CaNi4Sn6 (I-42m)

The starting structure is a calculated one from the Open Quantum Materials Database.

How was it computed?
We optimised the atoms and lattice with plane-wave r2SCAN in our DFT code, keeping the symmetry. We then ran the hybrid HSE06 (our DFT code) on the result. For comparison we relaxed it with PBEsol (our DFT code) and the machine-learned potential MACE-MPA-0.

Computing times, on virtual CPUs of a shared AMD EPYC server
Method | k-points | One run
r2SCAN (our DFT code) | 6×6×6 | 93 s on 1 CPU
r2SCAN (VASP) | 6×6×6 | not given
PBEsol (our DFT code) | 6×6×6 | 64 s on 1 CPU
r2SCAN (our DFT code, second run) | 6×6×6 | 76 s on 1 CPU
HSE06 (our DFT code) | 6×6×6 | 2.3 min on 8 CPUs
MACE-MPA-0 | n/a | under 1 s on 1 CPU
One run is the wall time to compute the 11-atom cell from scratch, at fixed geometry with those k-points, plus any analysis of its bands, orbitals and charges, which differs between methods.

The properties listed below are for a state with no moment on Ni. HSE06 tends to make a metal's bands too wide and its moments too large, so a GGA is often nearer to measurement. The density of states is a broadened average over interpolated bands, and can be 20% or more from the value at the Fermi level itself.

Where are the atoms?
The crystal is tetragonal (I-42m). Its primitive cell in extended XYZ format, in Å:
11
Lattice="-3.3732 3.3732 4.7061 3.3732 -3.3732 4.7061 3.3732 3.3732 -4.7061" pbc="T T T"
Ca 0 0 0
Ni 1.141 1.141 3.975
Ni 1.141 -1.141 5.437
Ni 2.232 2.232 -0.731
Ni -1.141 1.141 5.437
Sn 0 3.373 0
Sn 3.373 0 0
Sn 1.216 1.216 6.628
Sn 1.216 -1.216 2.784
Sn 2.157 2.157 1.922
Sn -1.216 1.216 2.784

What does the calculation predict?
Property | r2SCAN | HSE06 | PBEsol | MACE-MPA-0
Formation energy (eV/atom) | −0.229 | n/a | −0.331 | −0.290
Volume per atom (Å³) | 19.47 | n/a | 19.11 | 19.96
Bulk modulus (GPa) | n/a | n/a | 93 | 80
Density of states within 0.4 eV of E_F (states/eV per atom) | 0.50 | 0.39 | 0.54 | n/a
Shear modulus (GPa) | n/a | n/a | 28 | 34
Debye temperature from elasticity (K) | n/a | n/a | 236 | 260
Highest phonon at Γ (cm⁻¹) | n/a | n/a | 239 | 216

It has no band gap in r2SCAN, and the states at the Fermi level are mainly Sn p and Ni d. It has none in HSE06 either.

What is known of its stability?
At 0 K, PBEsol finds no imaginary vibration at the zone centre.